Relaxed structures: CuBiO2

Films of CuBiO2 with (010) faces were cut to different thicknesses. Each has the bulk's composition, and bare surfaces. Indices refer to the conventional cell of the ordered crystal (C2/m). The in-plane lattice was held at the bulk's, and all atoms relaxed.

CuBiO2 (C2/m), relaxed in r2SCAN+D3(BJ):
{"group": "C2/m", "cell": {"a": 11.357, "b": 3.573, "c": 6.726, "beta": 99.24}, "sites": [["Bi", "4i", 0.241, 0, 0.7378], ["Cu", "2a", 0, 0, 0], ["Cu", "2d", 0, 0.5, 0.5], ["O", "4i", 0.1532, 0, 0.1254], ["O", "4i", 0.1585, 0.5, 0.5087]]}

The (010) surface of CuBiO2 (C2/m), 3.6 Å film, relaxed in HSE06:
16
Lattice="6.9263 0.0267 0 -1.9589 11.3703 0 0 0 14.804" pbc="T T F"
O 3.469 1.813 6.739
O 5.941 3.913 6.739
O -0.973 7.484 6.739
O 1.498 9.585 6.739
Cu 3.463 0.013 6.768
Bi 1.242 2.849 6.751
Cu -0.979 5.685 6.768
Bi 3.726 8.548 6.751
Cu 0 0 8.036
Cu 2.484 5.699 8.036
O 0.006 1.799 8.065
Bi 4.705 2.863 8.053
O 2.478 3.899 8.065
O 2.49 7.498 8.065
Bi 0.262 8.534 8.053
O 4.961 9.598 8.065

The (010) surface of CuBiO2 (C2/m), 3.6 Å film, relaxed in PBEsol:
16
Lattice="6.6618 -0.0001 0 -1.928 11.2101 0 0 0 14.804" pbc="T T F"
O 3.333 1.769 6.728
Bi 1.183 2.803 6.664
O 5.695 3.835 6.728
O -0.962 7.375 6.728
Bi 3.55 8.407 6.664
O 1.4 9.441 6.728
Cu 3.331 0 6.812
Cu -0.964 5.605 6.812
Cu 0 0 7.992
Cu 2.367 5.605 7.992
O 0.002 1.77 8.076
Bi 4.514 2.802 8.14
O 2.364 3.836 8.076
O 2.369 7.374 8.076
Bi 0.219 8.408 8.14
O 4.731 9.441 8.076

The (010) surface of CuBiO2 (C2/m), 3.6 Å film, relaxed in r2SCAN:
16
Lattice="6.7986 0.0305 0 -1.916 11.2469 0 0 0 14.804" pbc="T T F"
O 3.421 1.795 6.737
Bi 1.221 2.819 6.689
O 5.819 3.875 6.737
O -0.936 7.403 6.737
Bi 3.662 8.458 6.689
O 1.461 9.483 6.737
Cu 3.399 0.015 6.808
Cu -0.958 5.623 6.808
Cu 0 0 7.996
Cu 2.441 5.639 7.996
O 0.022 1.779 8.067
Bi 4.62 2.835 8.115
O 2.419 3.859 8.067
O 2.463 7.418 8.067
Bi 0.263 8.443 8.115
O 4.861 9.498 8.067

The (010) surface of CuBiO2 (C2/m), 3.6 Å film, relaxed in r2SCAN+D3(BJ):
16
Lattice="6.7262 0.036 0 -1.8864 11.199 0 0 0 14.804" pbc="T T F"
O 3.398 1.794 6.736
Bi 1.21 2.809 6.669
O 5.748 3.86 6.736
O -0.908 7.375 6.736
Bi 3.63 8.426 6.669
O 1.442 9.441 6.736
Cu 3.363 0.018 6.811
Cu -0.943 5.599 6.811
Cu 0 0 7.993
Cu 2.42 5.617 7.993
O 0.035 1.776 8.068
Bi 4.573 2.827 8.135
O 2.385 3.842 8.068
O 2.455 7.393 8.068
Bi 0.267 8.408 8.135
O 4.805 9.459 8.068

The (010) surface of CuBiO2 (C2/m), 5.4 Å film, relaxed in HSE06:
24
Lattice="6.9263 0.0267 0 -1.9589 11.3703 0 0 0 16.6079" pbc="T T F"
Cu 3.463 0.013 6.602
O 2.919 1.722 6.567
Bi 1.306 2.919 6.574
Bi 3.662 8.478 6.574
O 2.049 9.675 6.567
O 5.889 3.89 6.806
O -0.922 7.507 6.806
Cu -0.979 5.685 6.86
Cu 0 0 8.304
O 0.297 1.826 8.304
Bi 5.013 2.768 8.304
O 2.098 3.93 8.304
Cu 2.484 5.699 8.304
O 2.87 7.468 8.304
Bi -0.046 8.629 8.304
O 4.671 9.571 8.304
Cu -0.979 5.685 9.748
O 5.889 3.89 9.802
O -0.922 7.507 9.802
Cu 3.463 0.013 10.006
O 2.919 1.722 10.04
Bi 1.306 2.919 10.033
Bi 3.662 8.478 10.033
O 2.049 9.675 10.04

The (010) surface of CuBiO2 (C2/m), 5.4 Å film, relaxed in PBEsol:
24
Lattice="6.6618 -0.0001 0 -1.928 11.2101 0 0 0 16.6079" pbc="T T F"
O 2.818 1.695 6.592
Bi 1.138 2.938 6.556
Bi 3.596 8.272 6.556
O 1.915 9.515 6.592
Cu 3.331 0 6.723
O 5.592 3.805 6.809
O -0.858 7.405 6.809
Cu -0.964 5.605 6.935
Cu 0 0 8.304
O 0.238 1.794 8.304
Bi 4.571 2.599 8.304
O 2.109 3.846 8.304
Cu 2.367 5.605 8.304
O 2.625 7.364 8.304
Bi 0.163 8.611 8.304
O 4.496 9.416 8.304
Cu -0.964 5.605 9.673
O 5.592 3.805 9.798
O -0.858 7.405 9.798
Cu 3.331 0 9.885
O 2.818 1.695 10.015
O 1.915 9.515 10.015
Bi 1.138 2.938 10.052
Bi 3.596 8.272 10.052

The (010) surface of CuBiO2 (C2/m), 5.4 Å film, relaxed in r2SCAN:
24
Lattice="6.7986 0.0305 0 -1.916 11.2469 0 0 0 16.6079" pbc="T T F"
O 2.833 1.698 6.595
Bi 1.198 2.931 6.554
Bi 3.684 8.347 6.554
O 2.049 9.579 6.595
Cu 3.399 0.015 6.699
O 5.708 3.849 6.811
O -0.826 7.428 6.811
Cu -0.958 5.623 6.93
Cu 0 0 8.304
O 0.24 1.81 8.304
Bi 4.773 2.677 8.304
O 2.062 3.889 8.304
Cu 2.441 5.639 8.304
O 2.821 7.388 8.304
Bi 0.109 8.601 8.304
O 4.643 9.468 8.304
Cu -0.958 5.623 9.678
O 5.708 3.849 9.797
O -0.826 7.428 9.797
Cu 3.399 0.015 9.909
O 2.833 1.698 10.013
O 2.049 9.579 10.013
Bi 1.198 2.931 10.054
Bi 3.684 8.347 10.054

The (010) surface of CuBiO2 (C2/m), 5.4 Å film, relaxed in r2SCAN+D3(BJ):
24
Lattice="6.7262 0.036 0 -1.8864 11.199 0 0 0 16.6079" pbc="T T F"
O 2.803 1.703 6.587
Bi 1.158 2.934 6.552
Bi 3.682 8.301 6.552
O 2.036 9.532 6.587
Cu 3.363 0.018 6.683
O 5.615 3.835 6.816
O -0.775 7.4 6.816
Cu -0.943 5.599 6.939
Cu 0 0 8.304
O 0.238 1.806 8.304
Bi 4.669 2.643 8.304
O 2.048 3.871 8.304
Cu 2.42 5.617 8.304
O 2.792 7.364 8.304
Bi 0.171 8.592 8.304
O 4.601 9.429 8.304
Cu -0.943 5.599 9.669
O 5.615 3.835 9.792
O -0.775 7.4 9.792
Cu 3.363 0.018 9.925
O 2.803 1.703 10.021
O 2.036 9.532 10.021
Bi 1.158 2.934 10.056
Bi 3.682 8.301 10.056

The (010) surface of CuBiO2 (C2/m), 7.2 Å film, relaxed in HSE06:
32
Lattice="6.9263 0.0267 0 -1.9589 11.3703 0 0 0 18.4119" pbc="T T F"
Cu 3.463 0.013 6.406
O 3.412 1.815 6.434
O 1.555 9.583 6.434
Bi 1.5 2.702 6.661
Bi 3.468 8.695 6.661
O 6.041 3.9 7.05
Cu -0.979 5.685 7.084
O -1.074 7.497 7.05
O 2.75 3.898 7.911
Cu 2.484 5.699 7.934
O 2.217 7.499 7.911
Bi 4.685 2.78 8.104
Bi 0.283 8.617 8.104
Cu 0 0 8.333
O 0.908 1.612 8.336
O 4.06 9.785 8.336
O 5.039 4.1 10.076
Cu -0.979 5.685 10.079
O -0.072 7.297 10.076
Bi 1.262 2.932 10.308
Bi 3.705 8.465 10.308
Cu 3.463 0.013 10.478
O 3.197 1.814 10.501
O 1.771 9.583 10.501
Cu 0 0 11.327
O -0.094 1.812 11.362
O 5.062 9.585 11.362
Bi 4.447 3.01 11.751
Bi 0.52 8.387 11.751
O 2.534 3.897 11.977
Cu 2.484 5.699 12.006
O 2.433 7.5 11.977

The (010) surface of CuBiO2 (C2/m), 7.2 Å film, relaxed in PBEsol:
32
Lattice="6.6618 -0.0001 0 -1.928 11.2101 0 0 0 18.4119" pbc="T T F"
O 3.378 1.785 6.445
O 1.356 9.425 6.445
Cu 3.331 0 6.492
Bi 1.394 2.723 6.616
Bi 3.34 8.487 6.616
O 5.983 3.831 7.209
O -1.25 7.379 7.209
Cu -0.964 5.605 7.306
O 2.623 3.826 8.002
Cu 2.367 5.605 8.035
O 2.111 7.384 8.002
Bi 4.56 2.584 8.203
Bi 0.174 8.626 8.203
Cu 0 0 8.328
O 0.846 1.593 8.301
O 3.888 9.617 8.301
O 4.852 4.012 10.111
Cu -0.964 5.605 10.084
O -0.118 7.198 10.111
Bi 1.138 3.021 10.209
Bi 3.596 8.189 10.209
Cu 3.331 0 10.377
O 3.075 1.779 10.41
O 1.659 9.431 10.41
Cu 0 0 11.106
O -0.286 1.774 11.203
O 5.019 9.436 11.203
Bi 4.304 2.882 11.796
Bi 0.43 8.328 11.796
Cu 2.367 5.605 11.92
O 2.32 3.82 11.967
O 2.413 7.39 11.967

The (010) surface of CuBiO2 (C2/m), 7.2 Å film, relaxed in r2SCAN:
32
Lattice="6.7986 0.0305 0 -1.916 11.2469 0 0 0 18.4119" pbc="T T F"
O 3.434 1.807 6.438
O 1.449 9.47 6.438
Cu 3.399 0.015 6.459
Bi 1.463 2.703 6.628
Bi 3.42 8.575 6.628
O 6.068 3.862 7.195
O -1.185 7.416 7.195
Cu -0.958 5.623 7.278
O 2.699 3.85 7.961
Cu 2.441 5.639 7.991
O 2.183 7.427 7.961
Bi 4.641 2.664 8.174
Bi 0.241 8.614 8.174
Cu 0 0 8.332
O 0.927 1.574 8.309
O 3.956 9.704 8.309
O 4.914 4.08 10.103
Cu -0.958 5.623 10.08
O -0.031 7.197 10.103
Bi 1.199 2.99 10.238
Bi 3.683 8.287 10.238
Cu 3.399 0.015 10.421
O 3.141 1.804 10.451
O 1.741 9.474 10.451
Cu 0 0 11.134
O -0.227 1.792 11.216
O 5.11 9.485 11.216
Bi 4.378 2.951 11.784
Bi 0.505 8.326 11.784
O 2.407 3.847 11.973
Cu 2.441 5.639 11.953
O 2.476 7.431 11.973

The (010) surface of CuBiO2 (C2/m), 7.2 Å film, relaxed in r2SCAN+D3(BJ):
32
Lattice="6.7262 0.036 0 -1.8864 11.199 0 0 0 18.4119" pbc="T T F"
O 3.437 1.809 6.442
O 1.402 9.426 6.442
Cu 3.363 0.018 6.472
Bi 1.45 2.701 6.619
Bi 3.389 8.534 6.619
O 6.044 3.848 7.238
O -1.204 7.387 7.238
Cu -0.943 5.599 7.318
O 2.677 3.831 7.974
Cu 2.42 5.617 8.01
O 2.163 7.404 7.974
Bi 4.607 2.629 8.198
Bi 0.233 8.606 8.198
Cu 0 0 8.317
O 0.938 1.56 8.295
O 3.902 9.675 8.295
O 4.845 4.076 10.116
Cu -0.943 5.599 10.095
O -0.005 7.159 10.116
Bi 1.176 3.006 10.214
Bi 3.664 8.229 10.214
Cu 3.363 0.018 10.402
O 3.106 1.804 10.438
O 1.734 9.431 10.438
Cu 0 0 11.094
O -0.261 1.787 11.174
O 5.101 9.448 11.174
Bi 4.332 2.935 11.793
Bi 0.507 8.3 11.793
Cu 2.42 5.617 11.94
O 2.346 3.827 11.97
O 2.494 7.408 11.97

The (010) surface of CuBiO2 (C2/m), 9.0 Å film, relaxed in HSE06:
40
Lattice="6.9263 0.0267 0 -1.9589 11.3703 0 0 0 20.2158" pbc="T T F"
Cu 3.463 0.013 6.48
O 3.286 1.803 6.512
O 1.682 9.594 6.512
Bi 1.459 2.773 6.65
Bi 3.508 8.624 6.65
O 6.078 3.917 7.116
Cu -0.979 5.685 7.146
O -1.11 7.48 7.116
O 2.638 3.883 8.066
Cu 2.484 5.699 8.059
O 2.33 7.514 8.066
Cu 0 0 8.337
O 0.716 1.684 8.347
Bi 4.74 2.799 8.257
Bi 0.227 8.598 8.257
O 4.252 9.713 8.347
Cu 3.463 0.013 10.108
O 3.162 1.81 10.108
Bi 1.43 2.88 10.108
O 5.152 4.003 10.108
Cu -0.979 5.685 10.108
O -0.185 7.394 10.108
Bi 3.537 8.517 10.108
O 1.805 9.587 10.108
Cu 0 0 11.879
O 0.716 1.684 11.869
O 4.252 9.713 11.869
Bi 4.74 2.799 11.959
Bi 0.227 8.598 11.959
O 2.638 3.883 12.15
Cu 2.484 5.699 12.157
O 2.33 7.514 12.15
O 6.078 3.917 13.1
Cu -0.979 5.685 13.07
O -1.11 7.48 13.1
Bi 1.459 2.773 13.565
Bi 3.508 8.624 13.565
Cu 3.463 0.013 13.735
O 3.286 1.803 13.704
O 1.682 9.594 13.704

The (010) surface of CuBiO2 (C2/m), 9.0 Å film, relaxed in PBEsol:
40
Lattice="6.6618 -0.0001 0 -1.928 11.2101 0 0 0 20.2158" pbc="T T F"
O 3.253 1.776 6.522
O 1.481 9.434 6.522
Cu 3.331 0 6.567
Bi 1.337 2.765 6.616
Bi 3.397 8.446 6.616
O 5.973 3.845 7.146
O -1.239 7.365 7.146
Cu -0.964 5.605 7.262
O 2.53 3.821 8.096
Cu 2.367 5.605 8.097
O 2.203 7.389 8.096
Bi 4.604 2.589 8.273
Bi 0.13 8.621 8.273
Cu 0 0 8.38
O 0.634 1.679 8.357
O 4.1 9.531 8.357
Cu 3.331 0 10.108
O 3.076 1.789 10.108
Bi 1.319 2.985 10.108
O 5.101 3.868 10.108
Cu -0.964 5.605 10.108
O -0.367 7.342 10.108
Bi 3.415 8.225 10.108
O 1.658 9.421 10.108
Cu 0 0 11.836
O 0.634 1.679 11.859
Bi 4.604 2.589 11.942
Bi 0.13 8.621 11.942
O 4.1 9.531 11.859
O 2.53 3.821 12.12
Cu 2.367 5.605 12.119
O 2.203 7.389 12.12
Cu -0.964 5.605 12.954
O 5.973 3.845 13.07
O -1.239 7.365 13.07
Cu 3.331 0 13.649
Bi 1.337 2.765 13.6
Bi 3.397 8.446 13.6
O 3.253 1.776 13.693
O 1.481 9.434 13.693

The (010) surface of CuBiO2 (C2/m), 9.0 Å film, relaxed in r2SCAN:
40
Lattice="6.7986 0.0305 0 -1.916 11.2469 0 0 0 20.2158" pbc="T T F"
O 3.308 1.799 6.54
O 1.575 9.479 6.54
Cu 3.399 0.015 6.558
Bi 1.405 2.762 6.63
Bi 3.478 8.516 6.63
O 6.097 3.881 7.185
O -1.214 7.396 7.185
Cu -0.958 5.623 7.276
O 2.59 3.843 8.087
Cu 2.441 5.639 8.088
O 2.292 7.434 8.087
Bi 4.695 2.673 8.274
Bi 0.187 8.605 8.274
Cu 0 0 8.366
O 0.723 1.657 8.354
O 4.159 9.62 8.354
Cu 3.399 0.015 10.108
O 3.14 1.81 10.108
Bi 1.39 2.943 10.108
O 5.094 3.953 10.108
Cu -0.958 5.623 10.108
O -0.211 7.325 10.108
Bi 3.493 8.335 10.108
O 1.743 9.468 10.108
Cu 0 0 11.85
O 0.723 1.657 11.862
Bi 4.695 2.673 11.942
Bi 0.187 8.605 11.942
O 4.159 9.62 11.862
O 2.59 3.843 12.129
Cu 2.441 5.639 12.128
O 2.292 7.434 12.129
Cu -0.958 5.623 12.94
O 6.097 3.881 13.031
O -1.214 7.396 13.031
Bi 1.405 2.762 13.586
Bi 3.478 8.516 13.586
Cu 3.399 0.015 13.657
O 3.308 1.799 13.676
O 1.575 9.479 13.676

The (010) surface of CuBiO2 (C2/m), 9.0 Å film, relaxed in r2SCAN+D3(BJ):
40
Lattice="6.7262 0.036 0 -1.8864 11.199 0 0 0 20.2158" pbc="T T F"
O 3.307 1.801 6.535
O 1.533 9.434 6.535
Cu 3.363 0.018 6.561
Bi 1.387 2.752 6.629
Bi 3.452 8.483 6.629
O 6.056 3.867 7.208
O -1.216 7.368 7.208
Cu -0.943 5.6 7.306
O 2.573 3.825 8.093
Cu 2.42 5.618 8.101
O 2.267 7.41 8.093
Bi 4.654 2.637 8.286
Bi 0.185 8.598 8.286
Cu 0 0 8.384
O 0.734 1.648 8.361
O 4.106 9.587 8.361
Cu 3.363 0.018 10.108
O 3.112 1.812 10.108
Bi 1.366 2.96 10.108
O 5.048 3.936 10.108
Cu -0.943 5.6 10.108
O -0.209 7.299 10.108
Bi 3.474 8.275 10.108
O 1.728 9.423 10.108
Cu 0 0 11.832
O 0.734 1.648 11.855
Bi 4.654 2.637 11.93
Bi 0.185 8.598 11.93
O 4.106 9.587 11.855
O 2.573 3.825 12.123
Cu 2.42 5.618 12.115
O 2.267 7.41 12.123
Cu -0.943 5.6 12.91
O 6.056 3.867 13.008
O -1.216 7.368 13.008
Bi 1.387 2.752 13.587
Bi 3.452 8.483 13.587
Cu 3.363 0.018 13.655
O 3.307 1.801 13.681
O 1.533 9.434 13.681
